Crystal record: Zn6SeSTe4 (C222)

This crystal was built from Zn3STe2 (I-4m2; itself made from ZnTe by substitution) by replacing 50% of the S by Se in an ordered pattern.

Method
VASP relaxed the cell in PBE, with PBE PAW potentials (S, Zn, Se, Te), a 450 eV cutoff, Gaussian smearing of 0.02 eV. That geometry also served for the hybrid HSE06@PBE (GPAW). A copy was also relaxed with the machine-learned potential PET-OMAD-S.

Computing times, on virtual CPUs of a shared server
Method | k-points | One run
PBE (VASP) | 4×4×4 | not given
GLLB-SC (GPAW) | 4×4×4 | 3.9 min on 2 CPUs
HSE06@PBE (GPAW) | 3×3×3 | 7.2 min on 4 CPUs
PET-OMAD-S | n/a | under 1 s on 1 CPU
One run is the wall time to compute the 12-atom cell from scratch, at fixed geometry with those k-points, plus any analysis of its bands, orbitals and charges, which differs between methods.

Spin-orbit coupling is left out of the properties listed below, though the crystal holds Te. The formation energy's elemental references include the S8 molecule.

Properties
Band gap (eV): PBE gives 0.95, HSE06@PBE gives 1.77
Formation energy (eV/atom): PBE gives −0.528, PET-OMAD-S gives −0.487
Volume per atom (Å³): PBE gives 26.81, PET-OMAD-S gives 25.45
Bulk modulus (GPa): PBE gives 48, PET-OMAD-S gives 55
Harmonic-mean electron mass (m_e): PBE gives 0.087

In PBE the gap is direct in this ordered cell; the valence edge is mainly Te p.

Stability
At 0 K, PBE finds no imaginary vibration at the zone centre.

Structure
data_Zn6SeSTe4
_symmetry_space_group_name_H-M 'C222'
_symmetry_Int_Tables_number 21
_cell_length_a 5.999
_cell_length_b 17.876
_cell_length_c 6
_cell_angle_alpha 90
_cell_angle_beta 90
_cell_angle_gamma 90
loop_
_atom_site_label
_atom_site_fract_x
_atom_site_fract_y
_atom_site_fract_z
Se1 0 0 0.5
S1 0 0.5 0
Zn1 0.2428 0.5726 0.2413
Zn2 0.25 0.25 0.2538
Te1 0 0.3394 0.5
Te2 0 0.162 0